Relaxed structures: NbMoGe2Si2

Biaxial strain was applied to NbMoGe2Si2 in the (001) plane. Positive strain is tensile. Indices refer to the conventional cell of the ordered crystal (Pm). The atoms and the rest of the lattice relaxed, so that the only stress is the imposed one.

NbMoGe2Si2 (Pm), relaxed in r2SCAN (VASP):
{"group": "Pm", "cell": {"a": 6.3, "b": 3.391, "c": 8.717, "beta": 90.06}, "sites": [["Ge", "1a", 0.3771, 0, 0.4555], ["Ge", "1b", 0.0698, 0.5, 0.3743], ["Ge", "1b", 0.1298, 0.5, 0.9627], ["Ge", "1b", 0.5712, 0.5, 0.1253], ["Mo", "1a", 0.2481, 0, 0.1733], ["Mo", "1a", 0.7526, 0, 0.3264], ["Nb", "1b", 0.2526, 0.5, 0.6752], ["Nb", "1b", 0.7478, 0.5, 0.8243], ["Si", "1a", 0.4225, 0, 0.8822], ["Si", "1a", 0.8664, 0, 0.0457], ["Si", "1a", 0.919, 0, 0.6188], ["Si", "1b", 0.6431, 0.5, 0.5362]]}

NbMoGe2Si2 (Pm), -1.5% biaxial strain in the (001) plane, relaxed in r2SCAN (VASP):
{"group": "Pm", "cell": {"a": 6.206, "b": 3.34, "c": 8.777, "beta": 90.06}, "sites": [["Ge", "1a", 0.3758, 0, 0.4553], ["Ge", "1b", 0.0695, 0.5, 0.3751], ["Ge", "1b", 0.1308, 0.5, 0.9623], ["Ge", "1b", 0.5707, 0.5, 0.1247], ["Mo", "1a", 0.2471, 0, 0.1741], ["Mo", "1a", 0.7516, 0, 0.3256], ["Nb", "1b", 0.2533, 0.5, 0.6761], ["Nb", "1b", 0.7487, 0.5, 0.8234], ["Si", "1a", 0.4232, 0, 0.883], ["Si", "1a", 0.8653, 0, 0.0459], ["Si", "1a", 0.9201, 0, 0.6179], ["Si", "1b", 0.6438, 0.5, 0.5366]]}

NbMoGe2Si2 (Pm), -1.5% biaxial strain in the (001) plane, relaxed in PBE (Quantum ESPRESSO):
{"group": "Pm", "cell": {"a": 6.241, "b": 3.353, "c": 8.819, "beta": 90.06}, "sites": [["Ge", "1a", 0.3757, 0, 0.455], ["Ge", "1b", 0.068, 0.5, 0.374], ["Ge", "1b", 0.1312, 0.5, 0.9616], ["Ge", "1b", 0.5692, 0.5, 0.1256], ["Mo", "1a", 0.2464, 0, 0.174], ["Mo", "1a", 0.7512, 0, 0.3257], ["Nb", "1b", 0.2535, 0.5, 0.676], ["Nb", "1b", 0.7487, 0.5, 0.8235], ["Si", "1a", 0.425, 0, 0.8812], ["Si", "1a", 0.8649, 0, 0.0464], ["Si", "1a", 0.9217, 0, 0.6195], ["Si", "1b", 0.6444, 0.5, 0.5375]]}

NbMoGe2Si2 (Pm), -0.75% biaxial strain in the (001) plane, relaxed in r2SCAN (VASP):
{"group": "Pm", "cell": {"a": 6.253, "b": 3.365, "c": 8.747, "beta": 90.06}, "sites": [["Ge", "1a", 0.3764, 0, 0.4554], ["Ge", "1b", 0.0697, 0.5, 0.3747], ["Ge", "1b", 0.1303, 0.5, 0.9625], ["Ge", "1b", 0.571, 0.5, 0.125], ["Mo", "1a", 0.2477, 0, 0.1737], ["Mo", "1a", 0.7521, 0, 0.326], ["Nb", "1b", 0.2529, 0.5, 0.6757], ["Nb", "1b", 0.7482, 0.5, 0.8239], ["Si", "1a", 0.4228, 0, 0.8826], ["Si", "1a", 0.8658, 0, 0.0458], ["Si", "1a", 0.9195, 0, 0.6183], ["Si", "1b", 0.6434, 0.5, 0.5364]]}

NbMoGe2Si2 (Pm), -0.75% biaxial strain in the (001) plane, relaxed in PBE (Quantum ESPRESSO):
{"group": "Pm", "cell": {"a": 6.289, "b": 3.378, "c": 8.787, "beta": 90.07}, "sites": [["Ge", "1a", 0.3764, 0, 0.4551], ["Ge", "1b", 0.0682, 0.5, 0.3737], ["Ge", "1b", 0.1307, 0.5, 0.9618], ["Ge", "1b", 0.5693, 0.5, 0.1258], ["Mo", "1a", 0.247, 0, 0.1736], ["Mo", "1a", 0.7518, 0, 0.3261], ["Nb", "1b", 0.253, 0.5, 0.6756], ["Nb", "1b", 0.7481, 0.5, 0.824], ["Si", "1a", 0.4246, 0, 0.8808], ["Si", "1a", 0.8655, 0, 0.0463], ["Si", "1a", 0.9212, 0, 0.6199], ["Si", "1b", 0.6441, 0.5, 0.5372]]}

NbMoGe2Si2 (Pm), +0.75% biaxial strain in the (001) plane, relaxed in r2SCAN (VASP):
{"group": "Pm", "cell": {"a": 6.347, "b": 3.416, "c": 8.689, "beta": 90.07}, "sites": [["Ge", "1a", 0.3778, 0, 0.4556], ["Ge", "1b", 0.0698, 0.5, 0.374], ["Ge", "1b", 0.1292, 0.5, 0.963], ["Ge", "1b", 0.5712, 0.5, 0.1255], ["Mo", "1a", 0.2485, 0, 0.173], ["Mo", "1a", 0.753, 0, 0.3268], ["Nb", "1b", 0.2523, 0.5, 0.6748], ["Nb", "1b", 0.7475, 0.5, 0.8248], ["Si", "1a", 0.4223, 0, 0.8818], ["Si", "1a", 0.867, 0, 0.0456], ["Si", "1a", 0.9186, 0, 0.6192], ["Si", "1b", 0.6428, 0.5, 0.5359]]}

NbMoGe2Si2 (Pm), +0.75% biaxial strain in the (001) plane, relaxed in PBE (Quantum ESPRESSO):
{"group": "Pm", "cell": {"a": 6.384, "b": 3.429, "c": 8.727, "beta": 90.08}, "sites": [["Ge", "1a", 0.3779, 0, 0.4554], ["Ge", "1b", 0.0684, 0.5, 0.3732], ["Ge", "1b", 0.1295, 0.5, 0.9622], ["Ge", "1b", 0.5693, 0.5, 0.1263], ["Mo", "1a", 0.2479, 0, 0.1729], ["Mo", "1a", 0.7527, 0, 0.3269], ["Nb", "1b", 0.2522, 0.5, 0.6747], ["Nb", "1b", 0.7471, 0.5, 0.825], ["Si", "1a", 0.4241, 0, 0.88], ["Si", "1a", 0.8666, 0, 0.046], ["Si", "1a", 0.9205, 0, 0.6208], ["Si", "1b", 0.6437, 0.5, 0.5367]]}

NbMoGe2Si2 (Pm), +1.5% biaxial strain in the (001) plane, relaxed in r2SCAN (VASP):
{"group": "Pm", "cell": {"a": 6.395, "b": 3.442, "c": 8.661, "beta": 90.06}, "sites": [["Ge", "1a", 0.3785, 0, 0.4557], ["Ge", "1b", 0.0698, 0.5, 0.3737], ["Ge", "1b", 0.1288, 0.5, 0.9632], ["Ge", "1b", 0.5712, 0.5, 0.1258], ["Mo", "1a", 0.2489, 0, 0.1726], ["Mo", "1a", 0.7533, 0, 0.3272], ["Nb", "1b", 0.252, 0.5, 0.6744], ["Nb", "1b", 0.7473, 0.5, 0.8253], ["Si", "1a", 0.422, 0, 0.8814], ["Si", "1a", 0.8676, 0, 0.0454], ["Si", "1a", 0.9182, 0, 0.6195], ["Si", "1b", 0.6424, 0.5, 0.5357]]}

NbMoGe2Si2 (Pm), +1.5% biaxial strain in the (001) plane, relaxed in PBE (Quantum ESPRESSO):
{"group": "Pm", "cell": {"a": 6.431, "b": 3.455, "c": 8.697, "beta": 90.08}, "sites": [["Ge", "1a", 0.3787, 0, 0.4555], ["Ge", "1b", 0.0682, 0.5, 0.3728], ["Ge", "1b", 0.1289, 0.5, 0.9625], ["Ge", "1b", 0.5693, 0.5, 0.1265], ["Mo", "1a", 0.2483, 0, 0.1725], ["Mo", "1a", 0.7531, 0, 0.3273], ["Nb", "1b", 0.2519, 0.5, 0.6743], ["Nb", "1b", 0.7468, 0.5, 0.8254], ["Si", "1a", 0.4239, 0, 0.8796], ["Si", "1a", 0.8671, 0, 0.0459], ["Si", "1a", 0.9203, 0, 0.6212], ["Si", "1b", 0.6434, 0.5, 0.5365]]}

NbMoGe2Si2 (Pm), +1.5% biaxial strain in the (001) plane, other dimensions held, relaxed in r2SCAN (VASP):
{"group": "Pm", "cell": {"a": 6.395, "b": 3.442, "c": 8.717, "beta": 90.07}, "sites": [["Ge", "1a", 0.3781, 0, 0.4555], ["Ge", "1b", 0.0701, 0.5, 0.3734], ["Ge", "1b", 0.1292, 0.5, 0.9631], ["Ge", "1b", 0.5715, 0.5, 0.1261], ["Mo", "1a", 0.2487, 0, 0.1726], ["Mo", "1a", 0.7532, 0, 0.3273], ["Nb", "1b", 0.2521, 0.5, 0.6745], ["Nb", "1b", 0.7474, 0.5, 0.8252], ["Si", "1a", 0.4218, 0, 0.8811], ["Si", "1a", 0.8675, 0, 0.0458], ["Si", "1a", 0.9179, 0, 0.6197], ["Si", "1b", 0.6426, 0.5, 0.5359]]}

NbMoGe2Si2 (Pm), +1.5% biaxial strain in the (001) plane, other dimensions held, relaxed in PBE (Quantum ESPRESSO):
{"group": "Pm", "cell": {"a": 6.431, "b": 3.455, "c": 8.757, "beta": 90.07}, "sites": [["Ge", "1a", 0.3783, 0, 0.4553], ["Ge", "1b", 0.0684, 0.5, 0.3726], ["Ge", "1b", 0.1295, 0.5, 0.9624], ["Ge", "1b", 0.5695, 0.5, 0.1267], ["Mo", "1a", 0.2481, 0, 0.1725], ["Mo", "1a", 0.7529, 0, 0.3274], ["Nb", "1b", 0.252, 0.5, 0.6744], ["Nb", "1b", 0.747, 0.5, 0.8254], ["Si", "1a", 0.4238, 0, 0.8793], ["Si", "1a", 0.8669, 0, 0.0462], ["Si", "1a", 0.92, 0, 0.6213], ["Si", "1b", 0.6437, 0.5, 0.5367]]}
